Orthorhombic Nb2AuB2 from first principles

This crystal was built from Ti2AuB2 (Cmmm) by replacing Ti by Nb.

Method
We optimised the atoms and lattice with plane-wave r2SCAN in our DFT code, keeping the symmetry. For comparison we relaxed it with PBEsol (our DFT code).

Computing times, on virtual CPUs of a shared AMD EPYC server
Method | k-points | One run
r2SCAN (our DFT code) | 12×11×12 | 70 s on 1 CPU
PBEsol (our DFT code) | 12×11×12 | 43 s on 1 CPU
MS0 (VASP) | 12×11×12 | not given
r2SCAN+SOC (our DFT code) | 12×11×12 | 61 s on 2 CPUs
HSE06 (our DFT code) | 10×9×10 | 37 s on 6 CPUs
HISS (our DFT code) | 10×9×10 | 40 s on 6 CPUs
PBEsol+DMFT (w2dynamics) | 12×10×12 | not given
One run is the wall time to compute the 5-atom cell from scratch, at fixed geometry with those k-points, plus any analysis of its bands, orbitals and charges, which differs between methods. DMFT's k-points and times are for primitive cells, which can have fewer atoms, and one run covers its bands and all the iterations of its loop.

A machine-learned potential finds that this structure, once disturbed, distorts and gains at least 6 meV per atom. The plasma energy is the unscreened one, from the bands' slopes on the Fermi surface, which was sampled on a fine grid of its own, and not on the k-mesh. It is not the plasmon's energy, which is shifted by transitions between bands. Among metals that have been measured, Drude fits to optical data mostly come within 10% of such values for simple and noble metals. They are up to about 40% lower for transition metals and their compounds, and lower still for strongly correlated ones. The mean over directions is a root mean square. Spin-orbit coupling can matter with Au: in tests on metals with 5d elements, it lowered the plasma energy by 5% typically and 17% at most. The product ρλ of resistivity and mean free path follows from the Fermi surface alone, which was sampled on a fine grid of its own, and not on the k-mesh. It assumes one mean free path λ for all electrons, and gives neither ρ nor λ by itself. The smaller it is, the less resistivity a thin film's or wire's surfaces add. As a guide to real films it is rough: among metals that have been measured, fits to resistivity against thickness match it for some, and are larger for most, at times tenfold. The mean over directions is a harmonic one. Spin-orbit coupling can matter with Au: in tests on W and Pt, it raised ρλ by 10 to 25%.

Structure
{"space_group": "Cmmm (No. 65)", "abc_angstrom": [3.052, 12.735, 3.272], "angles": [90, 90, 90], "sites": [["B", "4j", 0, 0.2815, 0.5], ["Nb", "4i", 0, 0.147, 0], ["Au", "2c", 0, 0.5, 0.5]]}

Stability
At 0 K, PBEsol finds no imaginary vibration at the zone centre.

Properties
Method | Formation energy (eV/atom) | Volume per atom (Å³) | Drude plasma energy (mean over directions), in eV | Resistivity times mean free path, ρλ (mean over directions), in 10⁻¹⁶ Ω m²
r2SCAN | −0.593 | 12.72 | 4.33 | 15.2
PBEsol | −0.608 | 12.46 | 4.33 | 14.3

It has no band gap in r2SCAN, and the states at the Fermi level are mainly Nb d. It has none in HSE06 or HISS either. Dynamical mean-field theory (PBEsol+DMFT in w2dynamics; U = 3 eV and J = 0.48 eV on Nb d) describes the paramagnet at 600 K. Such results depend on U and J. The paramagnet is a Fermi liquid. It has a mass enhancement of 1.1 and no large unscreened d moment.